Relaxed structures: ZnS

Biaxial strain was applied to ZnS in the (11-20) plane. Positive strain is tensile. The atoms and the rest of the lattice relaxed, so that the only stress is the imposed one.

ZnS (P63mc), -0.8% biaxial strain in the (11-20) plane, relaxed in r2SCAN (our DFT code):
{"group": "Cmc2_1", "cell": {"a": 3.835, "b": 6.546, "c": 24.714}, "sites": [["S", "4a", 0, 0.0003, 0.4061], ["S", "4a", 0, 0.3267, 0.1559], ["S", "4a", 0, 0.336, 0.7812], ["S", "4a", 0, 0.3367, 0.531], ["Zn", "4a", 0, 0.0014, 0.5001], ["Zn", "4a", 0, 0.3286, 0.2501], ["Zn", "4a", 0, 0.3351, 0.8752], ["Zn", "4a", 0, 0.338, 0.625]]}

ZnS (P63mc), -0.8% biaxial strain in the (11-20) plane, relaxed in vdW-DF-C09 (SIESTA):
{"group": "Cmc2_1", "cell": {"a": 3.842, "b": 6.566, "c": 24.802}, "sites": [["S", "4a", 0, 0.0013, 0.4062], ["S", "4a", 0, 0.3292, 0.156], ["S", "4a", 0, 0.3325, 0.7813], ["S", "4a", 0, 0.3358, 0.531], ["Zn", "4a", 0, 0.0006, 0.5001], ["Zn", "4a", 0, 0.3326, 0.2501], ["Zn", "4a", 0, 0.3338, 0.8753], ["Zn", "4a", 0, 0.3356, 0.6249]]}

ZnS (P63mc), +0.8% biaxial strain in the (11-20) plane, relaxed in r2SCAN (our DFT code):
{"group": "Cmc2_1", "cell": {"a": 3.786, "b": 6.651, "c": 25.113}, "sites": [["S", "4a", 0, 0.0004, 0.4064], ["S", "4a", 0, 0.3306, 0.0314], ["S", "4a", 0, 0.3313, 0.2815], ["S", "4a", 0, 0.3388, 0.6563], ["Zn", "4a", 0, 0.0009, 0.4998], ["Zn", "4a", 0, 0.3298, 0.1247], ["Zn", "4a", 0, 0.3319, 0.3749], ["Zn", "4a", 0, 0.3372, 0.7498]]}

ZnS (P63mc), +0.8% biaxial strain in the (11-20) plane, relaxed in vdW-DF-C09 (SIESTA):
{"group": "Cmc2_1", "cell": {"a": 3.788, "b": 6.672, "c": 25.202}, "sites": [["S", "4a", 0, 0.0011, 0.4065], ["S", "4a", 0, 0.3307, 0.0314], ["S", "4a", 0, 0.3332, 0.2816], ["S", "4a", 0, 0.3376, 0.6564], ["Zn", "4a", 0, 0.0004, 0.4997], ["Zn", "4a", 0, 0.3315, 0.1247], ["Zn", "4a", 0, 0.3323, 0.3748], ["Zn", "4a", 0, 0.3355, 0.7498]]}

ZnS (P63mc), +1.6% biaxial strain in the (11-20) plane, relaxed in r2SCAN (our DFT code):
{"group": "Cmc2_1", "cell": {"a": 3.763, "b": 6.704, "c": 25.312}, "sites": [["S", "4a", 0, 0.0006, 0.4066], ["S", "4a", 0, 0.3276, 0.0315], ["S", "4a", 0, 0.3289, 0.2817], ["S", "4a", 0, 0.3444, 0.6564], ["Zn", "4a", 0, 0.0022, 0.4997], ["Zn", "4a", 0, 0.3258, 0.1246], ["Zn", "4a", 0, 0.3304, 0.3748], ["Zn", "4a", 0, 0.3413, 0.7497]]}

ZnS (P63mc), +1.6% biaxial strain in the (11-20) plane, relaxed in vdW-DF-C09 (SIESTA):
{"group": "Cmc2_1", "cell": {"a": 3.767, "b": 6.725, "c": 25.402}, "sites": [["S", "4a", 0, 0.0022, 0.4066], ["S", "4a", 0, 0.3271, 0.0315], ["S", "4a", 0, 0.3287, 0.2817], ["S", "4a", 0, 0.3471, 0.6565], ["Zn", "4a", 0, 0.0019, 0.4996], ["Zn", "4a", 0, 0.3234, 0.1245], ["Zn", "4a", 0, 0.3317, 0.3747], ["Zn", "4a", 0, 0.342, 0.7496]]}

ZnS (P63mc), +1.6% biaxial strain in the (11-20) plane, other dimensions held, relaxed in r2SCAN (our DFT code):
{"group": "Cmc2_1", "cell": {"a": 3.81, "b": 6.704, "c": 25.312}, "sites": [["S", "4a", 0, 0.0004, 0.4064], ["S", "4a", 0, 0.3303, 0.0314], ["S", "4a", 0, 0.3311, 0.2815], ["S", "4a", 0, 0.3392, 0.6563], ["Zn", "4a", 0, 0.001, 0.4998], ["Zn", "4a", 0, 0.3294, 0.1247], ["Zn", "4a", 0, 0.3318, 0.3749], ["Zn", "4a", 0, 0.3374, 0.7498]]}

ZnS (P63mc), +1.6% biaxial strain in the (11-20) plane, other dimensions held, relaxed in vdW-DF-C09 (SIESTA):
{"group": "Cmc2_1", "cell": {"a": 3.822, "b": 6.725, "c": 25.402}, "sites": [["S", "4a", 0, 0.0017, 0.4065], ["S", "4a", 0, 0.3309, 0.0313], ["S", "4a", 0, 0.3342, 0.2816], ["S", "4a", 0, 0.3371, 0.6563], ["Zn", "4a", 0, 0.0004, 0.4998], ["Zn", "4a", 0, 0.3317, 0.1246], ["Zn", "4a", 0, 0.333, 0.3749], ["Zn", "4a", 0, 0.3343, 0.7498]]}
